Relaxed structures: HfPd2In

The outermost plane of In on both faces of a (110) film of HfPd2In was replaced by Mg, Al or Sn. The film has 16 atoms in its cell. They relaxed, at the in-plane lattice that an earlier step gave it.

A (110) film of HfPd2In, about 10 Å thick, relaxed in PBEsol:
16
Lattice="6.3264 0 0 0 4.7355 0 0 0 20.1036" pbc="T T F"
In 0 2.368 6.354
Hf 3.163 2.368 6.492
Pd 1.649 0 6.689
Pd 4.678 0 6.689
Pd 1.732 2.368 8.78
Pd 4.595 2.368 8.78
In 0 0 8.94
Hf 3.163 0 8.872
In 0 2.368 11.163
Hf 3.163 2.368 11.232
Pd 1.732 0 11.324
Pd 4.595 0 11.324
Pd 1.649 2.368 13.414
Pd 4.678 2.368 13.414
Hf 3.163 0 13.612
In 0 0 13.749

A (110) film of HfPd2In, about 10 Å thick, relaxed in r2SCAN:
16
Lattice="6.3264 0 0 0 4.7355 0 0 0 20.1036" pbc="T T F"
In 0 2.368 6.281
Hf 3.163 2.368 6.46
Pd 1.64 0 6.652
Pd 4.686 0 6.652
Pd 1.725 2.368 8.766
Pd 4.601 2.368 8.766
In 0 0 8.926
Hf 3.163 0 8.857
In 0 2.368 11.178
Hf 3.163 2.368 11.246
Pd 1.725 0 11.337
Pd 4.601 0 11.337
Pd 1.64 2.368 13.451
Pd 4.686 2.368 13.451
Hf 3.163 0 13.644
In 0 0 13.823

A (110) film of HfPd2In, about 10 Å thick, with Mg for the outermost In, relaxed in PBEsol:
16
Lattice="6.3264 0 0 0 4.7355 0 0 0 20.3972" pbc="T T F"
Mg 0 2.368 6.684
Hf 3.163 2.368 6.652
Pd 1.67 0 6.852
Pd 4.657 0 6.852
Pd 1.716 2.368 8.932
Pd 4.611 2.368 8.932
Hf 3.163 0 9.02
In 0 0 9.057
In 0 2.368 11.34
Hf 3.163 2.368 11.377
Pd 1.716 0 11.466
Pd 4.611 0 11.466
Pd 1.67 2.368 13.546
Pd 4.657 2.368 13.546
Mg 0 0 13.713
Hf 3.163 0 13.745

A (110) film of HfPd2In, about 10 Å thick, with Mg for the outermost In, relaxed in r2SCAN:
16
Lattice="6.3264 0 0 0 4.7355 0 0 0 20.3972" pbc="T T F"
Hf 3.163 2.368 6.616
Mg 0 2.368 6.654
Pd 1.66 0 6.816
Pd 4.667 0 6.816
Pd 1.713 2.368 8.917
Pd 4.614 2.368 8.917
In 0 0 9.045
Hf 3.163 0 9.003
In 0 2.368 11.353
Hf 3.163 2.368 11.395
Pd 1.713 0 11.48
Pd 4.614 0 11.48
Pd 1.66 2.368 13.582
Pd 4.667 2.368 13.582
Mg 0 0 13.743
Hf 3.163 0 13.781

A (110) film of HfPd2In, about 10 Å thick, with Al for the outermost In, relaxed in PBEsol:
16
Lattice="6.3264 0 0 0 4.7355 0 0 0 20.3972" pbc="T T F"
Hf 3.163 2.368 6.615
Al 0 2.368 6.808
Pd 1.589 0 6.861
Pd 4.737 0 6.861
Pd 1.73 2.368 8.875
Pd 4.597 2.368 8.875
Hf 3.163 0 9.006
In 0 0 9.131
In 0 2.368 11.266
Hf 3.163 2.368 11.391
Pd 1.73 0 11.522
Pd 4.597 0 11.522
Pd 1.589 2.368 13.536
Pd 4.737 2.368 13.536
Al 0 0 13.59
Hf 3.163 0 13.782

A (110) film of HfPd2In, about 10 Å thick, with Al for the outermost In, relaxed in r2SCAN:
16
Lattice="6.3264 0 0 0 4.7355 0 0 0 20.3972" pbc="T T F"
Hf 3.163 2.368 6.581
Pd 1.587 0 6.821
Pd 4.74 0 6.821
Al 0 2.368 6.772
Pd 1.724 2.368 8.862
Pd 4.603 2.368 8.862
Hf 3.163 0 8.988
In 0 0 9.112
In 0 2.368 11.285
Hf 3.163 2.368 11.409
Pd 1.724 0 11.535
Pd 4.603 0 11.535
Al 0 0 13.625
Pd 1.587 2.368 13.576
Pd 4.74 2.368 13.576
Hf 3.163 0 13.816

A (110) film of HfPd2In, about 10 Å thick, with Sn for the outermost In, relaxed in PBEsol:
16
Lattice="6.3264 0 0 0 4.7355 0 0 0 20.3972" pbc="T T F"
Sn 0 2.368 6.545
Hf 3.163 2.368 6.626
Pd 1.714 0 6.822
Pd 4.613 0 6.822
Pd 1.732 2.368 8.942
Pd 4.594 2.368 8.942
Hf 3.163 0 9.02
In 0 0 9.057
In 0 2.368 11.34
Hf 3.163 2.368 11.377
Pd 1.732 0 11.456
Pd 4.594 0 11.456
Pd 1.714 2.368 13.575
Pd 4.613 2.368 13.575
Hf 3.163 0 13.771
Sn 0 0 13.852

A (110) film of HfPd2In, about 10 Å thick, with Sn for the outermost In, relaxed in r2SCAN:
16
Lattice="6.3264 0 0 0 4.7355 0 0 0 20.3972" pbc="T T F"
Sn 0 2.368 6.488
Hf 3.163 2.368 6.6
Pd 1.713 0 6.784
Pd 4.614 0 6.784
Pd 1.724 2.368 8.941
Pd 4.603 2.368 8.941
In 0 0 9.033
Hf 3.163 0 9.003
In 0 2.368 11.364
Hf 3.163 2.368 11.394
Pd 1.724 0 11.456
Pd 4.603 0 11.456
Pd 1.713 2.368 13.613
Pd 4.614 2.368 13.613
Hf 3.163 0 13.798
Sn 0 0 13.909
